Relaxed structures: CrAlO2Cl2

In CrAlO2Cl2, one Cr atom in 4 was replaced by Mn or Co. All runs used one cell of 24 atoms, in which the atoms and the lattice relaxed.

CrAlO2Cl2 (Pmm2), spin-polarized, relaxed in rev-vdW-DF2 (VASP):
{"group": "Pmm2", "cell": {"a": 3.16, "b": 3.77, "c": 7.746}, "sites": [["Al", "1a", 0, 0, 0.8948], ["Cl", "1b", 0, 0.5, 0.3283], ["Cl", "1c", 0.5, 0, 0.6767], ["Cr", "1d", 0.5, 0.5, 0.11], ["O", "1b", 0, 0.5, 0.9443], ["O", "1c", 0.5, 0, 0.0459]]}

Mn substituting for Cr in CrAlO2Cl2 (Pmm2), 1 in 4, spin-polarized, relaxed in rev-vdW-DF2 (VASP):
{"group": "Fmm2", "cell": {"a": 7.473, "b": 12.754, "c": 15.554}, "sites": [["Al", "16e", 0.2487, 0.1266, 0.4283], ["Cl", "8b", 0.25, 0.25, 0.037], ["Cl", "8c", 0, 0.1231, 0.712], ["Cl", "8c", 0, 0.13, 0.2091], ["Cl", "8d", 0.2489, 0, 0.5352], ["Cr", "4a", 0, 0, 0.8202], ["Cr", "8c", 0, 0.2496, 0.8192], ["Mn", "4a", 0, 0, 0.3199], ["O", "8b", 0.25, 0.25, 0.3521], ["O", "8c", 0, 0.1242, 0.9024], ["O", "8c", 0, 0.1308, 0.4042], ["O", "8d", 0.2478, 0, 0.3521]]}

Co substituting for Cr in CrAlO2Cl2 (Pmm2), 1 in 4, spin-polarized, relaxed in rev-vdW-DF2 (VASP):
{"group": "Fmm2", "cell": {"a": 7.416, "b": 12.718, "c": 15.558}, "sites": [["Al", "16e", 0.2467, 0.1251, 0.4284], ["Cl", "8b", 0.25, 0.25, 0.0368], ["Cl", "8c", 0, 0.1228, 0.7128], ["Cl", "8c", 0, 0.1296, 0.2092], ["Cl", "8d", 0.2482, 0, 0.5365], ["Co", "4a", 0, 0, 0.3138], ["Cr", "4a", 0, 0, 0.8217], ["Cr", "8c", 0, 0.249, 0.3183], ["O", "8b", 0.25, 0.25, 0.3524], ["O", "8c", 0, 0.125, 0.9023], ["O", "8c", 0, 0.1314, 0.4037], ["O", "8d", 0.2498, 0, 0.8535]]}
